Relaxed structures: Sc2Ta2Al3GaSi4

Biaxial strain was applied to Sc2Ta2Al3GaSi4 in the (001) plane. Positive strain is tensile. Indices refer to the conventional cell of the ordered crystal (C2). The atoms and the rest of the lattice relaxed, so that the only stress is the imposed one.

Sc2Ta2Al3GaSi4 (C2), -1% biaxial strain in the (001) plane, relaxed in PBE (VASP):
{"group": "C2", "cell": {"a": 9.016, "b": 8.534, "c": 5.107, "beta": 91.12}, "sites": [["Al", "2b", 0, 0.6619, 0.5], ["Al", "4c", 0.2494, 0.9136, 0.2514], ["Ga", "2a", 0, 0.1587, 0], ["Sc", "4c", 0.2481, 0.2549, 0.247], ["Si", "2a", 0, 0.8303, 0], ["Si", "2b", 0, 0.3379, 0.5], ["Si", "4c", 0.248, 0.5833, 0.2554], ["Ta", "2a", 0, 0.5024, 0], ["Ta", "2b", 0, 0.0052, 0.5]]}

Sc2Ta2Al3GaSi4 (C2), -2% biaxial strain in the (001) plane, relaxed in PBE (VASP):
{"group": "C2", "cell": {"a": 8.925, "b": 8.448, "c": 5.139, "beta": 90.8}, "sites": [["Al", "2b", 0, 0.6634, 0.5], ["Al", "4c", 0.2493, 0.9111, 0.2516], ["Ga", "2a", 0, 0.1603, 0], ["Sc", "4c", 0.2483, 0.254, 0.2471], ["Si", "2a", 0, 0.8318, 0], ["Si", "2b", 0, 0.339, 0.5], ["Si", "4c", 0.2481, 0.583, 0.2549], ["Ta", "2a", 0, 0.5032, 0], ["Ta", "2b", 0, 0.0063, 0.5]]}

Sc2Ta2Al3GaSi4 (C2), -3% biaxial strain in the (001) plane, relaxed in PBE (VASP):
{"group": "C2", "cell": {"a": 8.835, "b": 8.362, "c": 5.171, "beta": 90.28}, "sites": [["Al", "2b", 0, 0.6662, 0.5], ["Al", "4c", 0.2492, 0.9075, 0.252], ["Ga", "2a", 0, 0.1626, 0], ["Sc", "4c", 0.2483, 0.252, 0.2471], ["Si", "2a", 0, 0.8344, 0], ["Si", "2b", 0, 0.3418, 0.5], ["Si", "4c", 0.2482, 0.5814, 0.2545], ["Ta", "2a", 0, 0.5047, 0], ["Ta", "2b", 0, 0.0083, 0.5]]}

Sc2Ta2Al3GaSi4 (C2), -3% biaxial strain in the (001) plane, other dimensions held, relaxed in PBE (VASP):
{"group": "C2", "cell": {"a": 8.834, "b": 8.362, "c": 5.074, "beta": 91.3}, "sites": [["Al", "2b", 0, 0.661, 0.5], ["Al", "4c", 0.2493, 0.9132, 0.2515], ["Ga", "2a", 0, 0.158, 0], ["Sc", "4c", 0.2483, 0.2554, 0.2472], ["Si", "2a", 0, 0.8305, 0], ["Si", "2b", 0, 0.3373, 0.5], ["Si", "4c", 0.2482, 0.5849, 0.2546], ["Ta", "2a", 0, 0.5016, 0], ["Ta", "2b", 0, 0.0047, 0.5]]}
